Orthorhombic BaCaHgP2 from first principles

BaCaHgP2 was built from BaCaZnP2 (Cmc21) by replacing Zn by Hg.

Method
VASP relaxed the cell in r2SCAN, with PBE PAW potentials (P, Ca_sv, Ba_sv_GW, Hg), a 520 eV cutoff, Gaussian smearing of 0.02 eV. That geometry also served for the hybrid HSE06 (VASP). A copy was also relaxed with PBEsol (Quantum ESPRESSO).

Computing times, on virtual CPUs of a shared Intel Xeon server
Method | k-points | One run
r2SCAN (VASP) | 6×4×6 | not given
r2SCAN (GPAW) | 6×4×6 | 14 min on 8 CPUs
PBEsol (Quantum ESPRESSO) | 6×4×6 | not given
GLLB-SC (GPAW) | 6×4×6 | 8.3 min on 2 CPUs
B1WC (VASP) | 3×2×3 | not given
HSE06 (VASP) | 4×2×4 | not given
One run is the wall time to compute the 10-atom cell from scratch, at fixed geometry with those k-points, plus any analysis of its bands, orbitals and charges, which differs between methods. Semilocal runs correct the energies, forces and stresses of HSE06 (VASP) for a coarse k-mesh, and a single run's time leaves them out.

Spin-orbit coupling is left out of the properties listed below, though the crystal holds Hg. The formation energy's elemental references include orthorhombic P. The HSE06 k-mesh is coarse, which can put its gap about 0.05 eV off.

Structure
{"space_group": "Cmc21 (No. 36)", "abc_angstrom": [4.332, 17.441, 7.023], "angles": [90, 90, 90], "sites": [["P", "4a", 0, 0.1668, 0.4674], ["P", "4a", 0, 0.4446, 0.4757], ["Ca", "4a", 0, 0.0266, 0.686], ["Hg", "4a", 0, 0.5968, 0.3525], ["Ba", "4a", 0, 0.1982, 0.0021]]}

Ba has 5 P at 3.21 to 3.31 Å; Ca has 5 P at 2.89 to 3.01 Å; Hg has 4 P at 2.61 to 2.79 Å.

Properties
Property | r2SCAN | HSE06 | PBEsol
Band gap (eV) | 0.82 | 1.18 | 0.50
Formation energy (eV/atom) | −1.026 | n/a | −0.922
Volume per atom (Å³) | 26.53 | n/a | 25.51
Harmonic-mean electron mass (m_e) | 0.203 | 0.193 | 0.172
Harmonic-mean hole mass (m_e) | 0.27 | 0.28 | 0.23

In r2SCAN the gap is direct; the valence edge is mainly P p.

Stability
At 0 K, the machine-learned potential PET-OMat-S finds no imaginary vibration in a supercell of 80 atoms.